Relaxed structures: VMoS2Se2

In strained VMoS2Se2, one Mo atom in 4 was replaced by Sc or W. All runs used one cell of 24 atoms, in which the atoms and the lattice normal to the strained plane relaxed.

VMoS2Se2 (P-6m2), under +2.4% of biaxial strain in the (0001) plane (on the ordered crystal's own axes), spin-polarized, relaxed in PBE+D3(BJ) (GPAW):
{"group": "P-6m2", "cell": {"a": 3.284, "c": 12.132}, "sites": [["Mo", "1d", "1/3", "2/3", 0.5], ["S", "2i", "2/3", "1/3", 0.3745], ["Se", "2h", "1/3", "2/3", 0.1319], ["V", "1e", "2/3", "1/3", 0]]}

Sc substituting for Mo in VMoS2Se2 (P-6m2), under +2.4% of biaxial strain in the (0001) plane (on the ordered crystal's own axes), 1 in 4, spin-polarized, relaxed in PBE+D3(BJ) (GPAW):
{"group": "P-6m2", "cell": {"a": 6.567, "c": 11.922}, "sites": [["Mo", "3k", 0.5029, 0.0059, 0.5], ["S", "2h", "1/3", "2/3", 0.3746], ["S", "6n", 0.3465, 0.1733, 0.3707], ["Sc", "1b", 0, 0, 0.5], ["Se", "2g", 0, 0, 0.134], ["Se", "6n", 0.0001, 0.5, 0.1341], ["V", "1c", "1/3", "2/3", 0], ["V", "3j", 0.3335, 0.1667, 0]]}

W substituting for Mo in VMoS2Se2 (P-6m2), under +2.4% of biaxial strain in the (0001) plane (on the ordered crystal's own axes), 1 in 4, spin-polarized, relaxed in PBE+D3(BJ) (GPAW):
{"group": "P-6m2", "cell": {"a": 6.567, "c": 12.152}, "sites": [["Mo", "3k", 0.0013, 0.5006, 0.5], ["S", "2h", "1/3", "2/3", 0.3744], ["S", "6n", 0.3325, 0.1662, 0.3746], ["Se", "2g", 0, 0, 0.1317], ["Se", "6n", 0.0001, 0.5, 0.1317], ["V", "1c", "1/3", "2/3", 0], ["V", "3j", 0.3334, 0.1667, 0], ["W", "1b", 0, 0, 0.5]]}
